Crystal record: Pb3ZnS3Te (Pm)

Pb3ZnS3Te was derived from Cd3ZnS3Te (Pm; itself made from CdS by substitution) by replacing Cd by Pb.

Our DFT code relaxed the cell in r2SCAN, with our DFT code's soft PAW datasets, plane waves to 500 eV, Gaussian smearing of 0.02 eV. A copy was also relaxed with the hybrid HSE06 (our DFT code) and PBEsol (our DFT code).

Computing times, on virtual CPUs of a shared AMD EPYC server
Method | k-points | One run
r2SCAN (our DFT code) | 4×6×3 | 58 s on 1 CPU
PBEsol (our DFT code) | 4×6×3 | 41 s on 1 CPU
rMS-RPBEl (VASP) | 4×6×3 | not given
HSE06 (our DFT code) | 3×4×2 | 95 s on 1 CPU
HISS (our DFT code) | 3×4×2 | 1.8 min on 1 CPU
One run is the wall time to compute the 8-atom cell from scratch, at fixed geometry with those k-points, plus any analysis of its bands, orbitals and charges, which differs between methods. Semilocal runs correct the energies, forces and stresses of HSE06 (our DFT code) and HISS (our DFT code) for a coarse k-mesh, and a single run's time leaves them out.

The cell's proportions changed by 33% as it relaxed. A machine-learned potential finds that this structure, once disturbed, distorts and gains at least 30 meV per atom. Spin-orbit coupling is left out of the properties listed below, though the crystal holds Pb and Te. The formation energy's elemental references include the S8 molecule. The HSE06 k-mesh is coarse, which can put its gap about 0.1 eV off.

Band gap (eV): r2SCAN gives 1.44, HSE06 gives 1.75, PBEsol gives 0.99
Formation energy (eV/atom): r2SCAN gives −0.551, HSE06 gives −0.494, PBEsol gives −0.402
Volume per atom (Å³): r2SCAN gives 32.28, HSE06 gives 32.52, PBEsol gives 31.12
Harmonic-mean electron mass (m_e): r2SCAN gives 0.593, HSE06 gives 0.602, PBEsol gives 0.607

In r2SCAN the gap is indirect; the valence edge is mainly S p and Pb s. r2SCAN+rVV10 in our DFT code has no result, as its relaxation didn't settle in 14 steps.

At 0 K, r2SCAN finds a vibration that is very soft or unstable.

data_Pb3ZnS3Te
_symmetry_space_group_name_H-M 'Pm'
_symmetry_Int_Tables_number 6
_cell_length_a 6.41
_cell_length_b 4.457
_cell_length_c 9.055
_cell_angle_alpha 90
_cell_angle_beta 93.48
_cell_angle_gamma 90
loop_
_atom_site_label
_atom_site_fract_x
_atom_site_fract_y
_atom_site_fract_z
S1 0.1176 0 0.8369
S2 0.1098 0.5 0.3185
S3 0.5623 0 0.1306
Zn1 0.4814 0 0.8684
Pb1 0.0773 0.5 0.6584
Pb2 0.5294 0.5 0.3195
Pb3 0.0173 0 0.1371
Te1 0.5969 0.5 0.7305